Relaxed structures: La2Pd6Al

The outermost plane of La on both faces of a (10-10) film of La2Pd6Al was replaced by Y, Ce or Lu. The film has 18 atoms in its cell. They relaxed, at the in-plane lattice that an earlier step gave it.

A (10-10) film of La2Pd6Al, about 10 Å thick (on the ordered crystal's own axes), relaxed in PBEsol:
18
Lattice="5.7206 0 0 0 5.8545 0 0 0 21.3321" pbc="T T F"
La 0 1.14 6.591
Pd 2.86 1.953 6.723
Pd 1.378 4.145 7.319
Pd 4.342 4.145 7.319
Al 2.86 0.022 8.191
Pd 1.36 1.844 9.033
Pd 4.36 1.844 9.033
La 0 4.72 9.806
Pd 2.86 4.057 9.89
Pd 0 1.797 11.442
La 2.86 1.135 11.526
Pd 1.5 4.01 12.299
Pd 4.221 4.01 12.299
Al 0 5.832 13.141
Pd 1.482 1.71 14.013
Pd 4.239 1.71 14.013
Pd 0 3.902 14.609
La 2.86 4.714 14.741

A (10-10) film of La2Pd6Al, about 10 Å thick (on the ordered crystal's own axes), with Y for the outermost La, relaxed in PBEsol:
18
Lattice="5.7206 0 0 0 5.8545 0 0 0 21.1496" pbc="T T F"
Pd 2.86 1.959 6.644
Y 0 1.087 6.672
Pd 1.366 4.149 7.23
Pd 4.354 4.149 7.23
Al 2.86 0.03 8.072
Pd 1.363 1.849 8.95
Pd 4.358 1.849 8.95
La 0 4.722 9.709
Pd 2.86 4.069 9.79
La 2.86 1.132 11.44
Pd 0 1.786 11.359
Pd 1.497 4.005 12.2
Pd 4.223 4.005 12.2
Al 0 5.824 13.077
Pd 1.494 1.705 13.92
Pd 4.227 1.705 13.92
Pd 0 3.895 14.506
Y 2.86 4.768 14.477

A (10-10) film of La2Pd6Al, about 10 Å thick (on the ordered crystal's own axes), with Ce for the outermost La, spin-polarized, relaxed in PBEsol:
18
Lattice="5.7206 0 0 0 5.8545 0 0 0 21.1496" pbc="T T F"
Ce 0 1.223 6.585
Pd 2.86 1.95 6.63
Pd 1.373 4.152 7.214
Pd 4.348 4.152 7.214
Al 2.86 0.023 8.088
Pd 1.363 1.851 8.947
Pd 4.358 1.851 8.947
La 0 4.717 9.699
Pd 2.86 4.061 9.791
Pd 0 1.794 11.358
La 2.86 1.138 11.45
Pd 1.498 4.003 12.203
Pd 4.223 4.003 12.203
Al 0 5.832 13.061
Pd 1.487 1.703 13.936
Pd 4.233 1.703 13.936
Pd 0 3.905 14.519
Ce 2.86 4.631 14.564

A (10-10) film of La2Pd6Al, about 10 Å thick (on the ordered crystal's own axes), with Lu for the outermost La, relaxed in PBEsol:
18
Lattice="5.7206 0 0 0 5.8545 0 0 0 21.1496" pbc="T T F"
Pd 2.86 1.936 6.644
Lu 0 1.032 6.733
Pd 1.364 4.144 7.231
Pd 4.356 4.144 7.231
Al 2.86 0.017 8.081
Pd 1.361 1.842 8.937
Pd 4.36 1.842 8.937
La 0 4.713 9.714
Pd 2.86 4.058 9.797
La 2.86 1.141 11.436
Pd 0 1.796 11.353
Pd 1.5 4.012 12.212
Pd 4.221 4.012 12.212
Al 0 5.838 13.069
Pd 1.496 1.711 13.919
Pd 4.225 1.711 13.919
Lu 2.86 4.823 14.417
Pd 0 3.919 14.505
